Relaxed structures: EuTa2O6

One point defect at a time was put into EuTa2O6: O vacancy (6-fold site); Ta-on-Eu antisite; Li interstitial. The perfect cell has 36 atoms. Its lattice was held, and the atoms relaxed.

EuTa2O6 (P4/mmm), spin-polarized, relaxed in PBEsol:
{"group": "P4/mmm", "cell": {"a": 3.926, "c": 7.926}, "sites": [["Eu", "1a", 0, 0, 0], ["O", "1c", 0.5, 0.5, 0], ["O", "1d", 0.5, 0.5, 0.5], ["O", "4i", 0, 0.5, 0.2274], ["Ta", "2h", 0.5, 0.5, 0.2587]]}

EuTa2O6 (P4/mmm), spin-polarized, relaxed in r2SCAN:
{"group": "P4/mmm", "cell": {"a": 3.932, "c": 7.955}, "sites": [["Eu", "1a", 0, 0, 0], ["O", "1c", 0.5, 0.5, 0], ["O", "1d", 0.5, 0.5, 0.5], ["O", "4i", 0, 0.5, 0.23], ["Ta", "2h", 0.5, 0.5, 0.2599]]}

A neutral O vacancy (6-fold site) in EuTa2O6 (P4/mmm), 36-atom cell, spin-polarized, relaxed in PBEsol:
{"group": "I4/mmm", "cell": {"a": 7.853, "c": 15.852}, "sites": [["Eu", "8h", 0.2484, 0.2484, 0], ["O", "2a", 0, 0, 0], ["O", "4c", 0, 0.5, 0], ["O", "4d", 0, 0.5, 0.25], ["O", "4e", 0, 0, 0.2504], ["O", "16n", 0, 0.2468, 0.3911], ["O", "16n", 0, 0.2501, 0.1147], ["Ta", "4e", 0, 0, 0.1284], ["Ta", "4e", 0, 0, 0.3685], ["Ta", "8g", 0, 0.5, 0.1284]]}

A neutral O vacancy (6-fold site) in EuTa2O6 (P4/mmm), 36-atom cell, spin-polarized, relaxed in r2SCAN:
{"group": "I4/mmm", "cell": {"a": 7.865, "c": 15.91}, "sites": [["Eu", "8h", 0.2481, 0.2481, 0], ["O", "2a", 0, 0, 0], ["O", "4c", 0, 0.5, 0], ["O", "4d", 0, 0.5, 0.25], ["O", "4e", 0, 0, 0.2497], ["O", "16n", 0, 0.2465, 0.3899], ["O", "16n", 0, 0.2502, 0.1156], ["Ta", "4e", 0, 0, 0.1284], ["Ta", "4e", 0, 0, 0.3667], ["Ta", "8g", 0, 0.5, 0.1289]]}

A neutral Ta-on-Eu antisite in EuTa2O6 (P4/mmm), 36-atom cell, spin-polarized, relaxed in PBEsol:
{"group": "I4/mmm", "cell": {"a": 7.853, "c": 15.852}, "sites": [["Eu", "2b", 0, 0, 0.5], ["Eu", "4c", 0, 0.5, 0], ["O", "8f", 0.25, 0.25, 0.25], ["O", "8h", 0.22, 0.22, 0.5], ["O", "16n", 0, 0.2307, 0.0937], ["O", "16n", 0, 0.2625, 0.3766], ["Ta", "2a", 0, 0, 0], ["Ta", "16m", 0.2497, 0.2497, 0.3724]]}

A neutral Ta-on-Eu antisite in EuTa2O6 (P4/mmm), 36-atom cell, spin-polarized, relaxed in r2SCAN:
{"group": "I4/mmm", "cell": {"a": 7.865, "c": 15.91}, "sites": [["Eu", "2b", 0, 0, 0.5], ["Eu", "4c", 0, 0.5, 0], ["O", "8f", 0.25, 0.25, 0.25], ["O", "8h", 0.2221, 0.2221, 0.5], ["O", "16n", 0, 0.2321, 0.0965], ["O", "16n", 0, 0.2617, 0.3765], ["Ta", "2a", 0, 0, 0], ["Ta", "16m", 0.2496, 0.2496, 0.3719]]}

A neutral Li interstitial in EuTa2O6 (P4/mmm), 36-atom cell, spin-polarized, relaxed in PBEsol:
{"group": "I4/mmm", "cell": {"a": 7.853, "c": 15.852}, "sites": [["Eu", "4d", 0, 0.5, 0.25], ["Eu", "4e", 0, 0, 0.2504], ["Li", "2a", 0, 0, 0], ["O", "8f", 0.25, 0.25, 0.25], ["O", "8h", 0.2294, 0.2294, 0], ["O", "16n", 0, 0.2475, 0.1371], ["O", "16n", 0, 0.2502, 0.3679], ["Ta", "16m", 0.25, 0.25, 0.3788]]}

A neutral Li interstitial in EuTa2O6 (P4/mmm), 36-atom cell, spin-polarized, relaxed in r2SCAN:
{"group": "I4/mmm", "cell": {"a": 7.865, "c": 15.91}, "sites": [["Eu", "4d", 0, 0.5, 0.25], ["Eu", "4e", 0, 0, 0.2507], ["Li", "2a", 0, 0, 0], ["O", "8f", 0.25, 0.25, 0.25], ["O", "8h", 0.2299, 0.2299, 0], ["O", "16n", 0, 0.2474, 0.1359], ["O", "16n", 0, 0.2502, 0.3687], ["Ta", "16m", 0.2499, 0.2499, 0.3794]]}
